Trigonal Pt3Si2 from first principles

Pt3Si2 was built from Co3Ge2 (R-3m) by replacing Ge by Si, then replacing Co by Pt.

How was it computed?
The DFT code relaxed the cell in r2SCAN, with the DFT code's soft PAW datasets, plane waves to 500 eV, Gaussian smearing of 0.1 eV. A copy was also relaxed with the hybrid HSE06, PBEsol and the machine-learned potential MACE-MPA-0.

Computing times, on virtual CPUs of a shared Intel Xeon server
Method | k-points | One run
r2SCAN | 8×8×8 | 2.4 min on 1 CPU
PBEsol | 8×8×8 | 2.2 min on 1 CPU
r2SCAN+rVV10 | 8×8×8 | 82 s on 1 CPU
HSE06 | 8×8×8 | 87 s on 12 CPUs
MACE-MPA-0 | n/a | under 1 s on 1 CPU
One run is the wall time to compute the 10-atom cell from scratch, at fixed geometry with those k-points, plus any analysis of its bands, orbitals and charges, which differs between methods.

A machine-learned potential finds that this structure, once disturbed, distorts and gains at least 111 meV per atom. HSE06 tends to make a metal's bands too wide and its moments too large, so a GGA is often nearer to measurement. The density of states is a broadened average over interpolated bands, and can be 20% or more from the value at the Fermi level itself.

Where are the atoms?
data_Pt3Si2
_symmetry_space_group_name_H-M 'R-3m'
_symmetry_Int_Tables_number 166
_cell_length_a 5.403
_cell_length_b 5.403
_cell_length_c 19.24
_cell_angle_alpha 90
_cell_angle_beta 90
_cell_angle_gamma 120
loop_
_atom_site_label
_atom_site_fract_x
_atom_site_fract_y
_atom_site_fract_z
Pt1 0.0012 0.5006 0.0981
Si1 0 0 0.1258
Si2 0 0 0.331

What is known of its stability?
At 0 K, r2SCAN finds it unstable, with imaginary vibration at the zone centre (down to 111i cm⁻¹).

What does the calculation predict?
Property | r2SCAN | HSE06 | PBEsol | MACE-MPA-0
Formation energy (eV/atom) | −0.418 | −0.535 | −0.455 | −0.448
Volume per atom (Å³) | 16.21 | 16.09 | 16.04 | 16.45
Bulk modulus (GPa) | n/a | n/a | 193 | n/a
Density of states at E_F (states/eV per atom) | 0.50 | 0.41 | 0.52 | n/a
Shear modulus (GPa) | n/a | n/a | 39 | n/a
Debye temperature from elasticity (K) | n/a | n/a | 229 | n/a

It has no band gap in r2SCAN. It has none in HSE06 either.